Relaxed structures: ZnAl2S4

A second layer was laid on a sheet of ZnAl2S4, in different stackings. The atoms and the in-plane lattice relaxed, and the threefold axis kept the layers from sliding.

A sheet of ZnAl2S4, relaxed in PBE+D3(BJ) (GPAW):
7
Lattice="3.6269 0 0 -1.8135 3.141 0 0 0 21.8908" pbc="T T F"
S 0 0 6.45
Zn 0 2.094 7.194
S 0 2.094 9.763
Al 1.813 1.047 10.892
S 0 0 12.317
Al 0 0 14.517
S 1.813 1.047 15.481

A sheet of ZnAl2S4, two layers, parallel, S over Al, relaxed in PBE+D3(BJ) (GPAW):
14
Lattice="3.6334 0 0 -1.8167 3.1466 0 0 0 34.0567" pbc="T T F"
S 0 2.098 6.676
Zn 1.817 1.049 7.449
S 1.817 1.049 9.979
Al 0 0 11.123
S 0 2.098 12.52
Al 0 2.098 14.755
S 0 0 15.659
S 0 2.098 18.401
Zn 1.817 1.049 19.145
S 1.817 1.049 21.659
Al 0 0 22.794
S 0 2.098 24.2
Al 0 2.098 26.405
S 0 0 27.357

A sheet of ZnAl2S4, two layers, parallel, S over a deeper S, relaxed in PBE+D3(BJ) (GPAW):
14
Lattice="3.6287 0 0 -1.8143 3.1425 0 0 0 34.0567" pbc="T T F"
S 0 2.095 6.592
Zn 1.814 1.048 7.355
S 1.814 1.048 9.9
Al 0 0 11.041
S 0 2.095 12.448
Al 0 2.095 14.678
S 0 0 15.608
S 1.814 1.048 18.461
Zn 0 0 19.221
S 0 0 21.736
Al 0 2.095 22.873
S 1.814 1.048 24.282
Al 1.814 1.048 26.486
S 0 2.095 27.442

A sheet of ZnAl2S4, two layers, turned 180°, S over Al, relaxed in PBE+D3(BJ) (GPAW):
14
Lattice="3.631 0 0 -1.8155 3.1445 0 0 0 34.0567" pbc="T T F"
S 0 2.096 6.623
Zn 1.815 1.048 7.391
S 1.815 1.048 9.928
Al 0 0 11.071
S 0 2.096 12.473
Al 0 2.096 14.705
S 0 0 15.616
S 0 2.096 18.441
Zn 0 0 19.197
S 0 0 21.709
Al 1.815 1.048 22.846
S 0 2.096 24.253
Al 0 2.096 26.458
S 1.815 1.048 27.412

A sheet of ZnAl2S4, two layers, turned 180°, S over S, relaxed in PBE+D3(BJ) (GPAW):
14
Lattice="3.6273 0 0 -1.8136 3.1413 0 0 0 34.7567" pbc="T T F"
S 0 2.094 6.641
Zn 1.814 1.047 7.392
S 1.814 1.047 9.951
Al 0 0 11.086
S 0 2.094 12.501
Al 0 2.094 14.72
S 0 0 15.668
S 0 0 19.109
Zn 1.814 1.047 19.86
S 1.814 1.047 22.39
Al 0 2.094 23.525
S 0 0 24.938
Al 0 0 27.142
S 0 2.094 28.1
